Relaxed structures: GaAlN2

One point defect at a time was put into GaAlN2: N vacancy (next to 3 Al and 1 Ga); Ga vacancy. The perfect cell has 36 atoms. Its lattice was held, and the atoms relaxed.

A neutral N vacancy (next to 3 Al and 1 Ga) in GaAlN2 (P3m1), 36-atom cell, relaxed in PBEsol (VASP):
{"group": "R3m", "cell": {"a": 9.439, "c": 15.285}, "sites": [["Al", "9b", 0.1106, 0.2211, 0.0038], ["Al", "9b", 0.1109, 0.2218, 0.3351], ["Al", "9b", 0.1111, 0.2222, 0.669], ["Ga", "3a", 0, 0, 0.1689], ["Ga", "3a", 0, 0, 0.5025], ["Ga", "3a", 0, 0, 0.8419], ["Ga", "18c", 0.0014, 0.3345, 0.5028], ["N", "3a", 0, 0, 0.2975], ["N", "3a", 0, 0, 0.6306], ["N", "9b", 0.1104, 0.5552, 0.7942], ["N", "9b", 0.1111, 0.5555, 0.1258], ["N", "9b", 0.1111, 0.2222, 0.7926], ["N", "18c", 0.0015, 0.3347, 0.631]]}
